Computed properties of NbIrGe (F-43m)

NbIrGe was derived from NbIrSn (F-43m) by replacing Sn by Ge.

How was it computed?
We optimised the atoms and lattice with plane-wave r2SCAN in VASP, keeping the symmetry. We then ran the hybrid HSE06 (VASP) on the result.

Computing times, on virtual CPUs of a shared Intel Xeon server
Method | k-points | One run
r2SCAN (VASP) | 8×8×8 | not given
mBJ (VASP) | 8×8×8 | not given
TASK (GPAW) | 8×8×8 | 21 s on 2 CPUs
HSE06 (VASP) | 5×5×5 | not given
N12-SX (VASP) | 5×5×5 | not given
RPA@r2SCAN (VASP) | n/a | not given
PBEsol+DMFT (w2dynamics) | 18×18×18 | not given
One run is the wall time to compute the 3-atom cell from scratch, at fixed geometry with those k-points, plus any analysis of its bands, orbitals and charges, which differs between methods. The RPA's time for a cell covers about twenty starts of its program, on the primitive cell and several k-meshes, which count as one run. DMFT's k-points and times are for primitive cells, which can have fewer atoms, and one run covers its bands and all the iterations of its loop.

Spin-orbit coupling is left out of the gap, though the crystal holds Ir. A mobility here is the drift mobility that phonons alone allow, with no impurities, defects or alloy disorder; a Hall mobility can be 0.6 to 2 times that. It is from the Boltzmann equation at the r2SCAN geometry, with bands fitted to a separate HSE06 run and spin–orbit coupling added. The phonons and couplings are PBEsol's, as the program for them takes no meta-GGA. The phonons are adjusted to match the speeds of sound and zone-centre vibrations of r2SCAN (VASP), and PBEsol's permittivity is lowered by a rule tuned to measured ones. In tests with r2SCAN the mobility was 0.7 to 1.2 times the highest measured one for the purest crystals (Si, Ge, GaAs and InP). Across 33 crystals this ratio was typically 1.3, as it was with PBEsol, and between 0.8 and 5 in four cases out of five. A change of under about 10% can be numerical. For holes, two kinds of valley lie so close in energy that HSE06's usual error could change the mobility greatly.

Where are the atoms?
The crystal is cubic (F-43m). Its primitive cell in fractional coordinates:
a, b, c = 4.234, 4.234, 4.234 Å; α, β, γ = 60°, 60°, 60°
Nb 0 0 0
Ge 0.5 0.5 0.5
Ir 0.75 0.75 0.75

What does the calculation predict?
Band gap (eV): r2SCAN gives 0.87, HSE06 gives 1.34
Formation energy (eV/atom): r2SCAN gives −0.746
Volume per atom (Å³): r2SCAN gives 17.89
Electron mobility at 300 K (mean over directions), in cm²/(V s): r2SCAN gives 697

In r2SCAN the gap is indirect; the valence edge is mainly Ir d and Nb d; the conduction edge is mainly Nb d. The machine-learned potential MACE-MPA-0 disagrees on the formation energy, giving −0.493 eV/atom. Dynamical mean-field theory (PBEsol+DMFT in w2dynamics; U = 3 eV and J = 0.48 eV on Nb d) describes the paramagnet at 600 K. Such results depend on U and J, and a gap is typically 0.6 eV off. The paramagnet is an insulator, whose gap is set by a wide band with few states. It has a gap of about 0.6 eV and no large unscreened d moment.

What is known of its stability?
At 0 K, r2SCAN finds no imaginary vibration at the zone centre. The RPA's numerical error is about 5 meV per atom in a crystal with a clear gap and 15 in one without, or at times three times that, so it doesn't resolve smaller differences. In RPA@r2SCAN (VASP), at the r2SCAN geometry, this crystal's formation energy from the elements is −0.631 eV/atom.